Relaxed structures: NiSi

Films of NiSi with (001) faces were cut to different thicknesses. Each has the bulk's composition, and bare surfaces. The in-plane lattice was held at the bulk's, and all atoms relaxed.

The (001) surface of NiSi (Pnma), 8.5 Å film, relaxed in PBE (VASP):
12
Lattice="5.1997 0 0 0 3.3346 0 0 0 20.5355" pbc="T T F"
Si 4.22 2.501 6.665
Ni 2.697 0.834 7.177
Ni 0.042 0.834 7.807
Si 1.64 2.501 8.34
Si 3.549 0.834 9.332
Ni 5.159 2.501 9.934
Ni 2.559 2.501 10.601
Si 0.95 0.834 11.204
Si 4.239 2.501 12.195
Ni 2.642 0.834 12.728
Ni 0.097 0.834 13.358
Si 1.62 2.501 13.87
